Computed properties of GdScAlN3 (Imm2)

GdScAlN3 was derived from YScInN3 (Imm2; itself made from ScN by substitution) by replacing In by Al, then replacing Y by Gd.

LDA: plane-wave DFT (VASP), gave the structure
PET-OMat-S+D3(BJ): machine-learned potential, relaxed for itself

Computing times, on virtual CPUs of a shared server
Method | k-points | One run
LDA (VASP) | 8×8×8 | 4.7 min on 4 CPUs
PET-OMat-S+D3(BJ) | n/a | under 1 s on 1 CPU
One run is the wall time to compute the 6-atom cell from scratch, at fixed geometry with those k-points, plus any analysis of its bands, orbitals and charges, which differs between methods.

A machine-learned potential finds that this structure, once disturbed, distorts and gains at least 24 meV per atom. LDA: Without U the 4f levels lie too near the Fermi level. The spins were started parallel, and another order may lie lower.

data_GdScAlN3
_symmetry_space_group_name_H-M 'Imm2'
_symmetry_Int_Tables_number 44
_cell_length_a 3.127
_cell_length_b 4.639
_cell_length_c 9.448
_cell_angle_alpha 90
_cell_angle_beta 90
_cell_angle_gamma 90
loop_
_atom_site_label
_atom_site_fract_x
_atom_site_fract_y
_atom_site_fract_z
N1 0 0.5 0.0097
N2 0.5 0 0.1795
N3 0 0.5 0.3097
Sc1 0 0 0.3325
Gd1 0 0 0.9995
Al1 0 0 0.6691

Gd has 6 N at 2.31 to 2.38 Å; Sc has 6 N at 2.13 to 2.33 Å; Al has 6 N at 2.05 to 2.32 Å.

Method | Formation energy (eV/atom) | Spin moment per atom (μB) | Volume per atom (Å³)
LDA | −1.724 | 1.17 | 11.42
PET-OMat-S+D3(BJ) | −1.549 | n/a | 11.68

It has no band gap in LDA.

At 0 K, PET-OMat-S+D3(BJ) finds it unstable, with imaginary vibration at the zone centre (down to 239i cm⁻¹).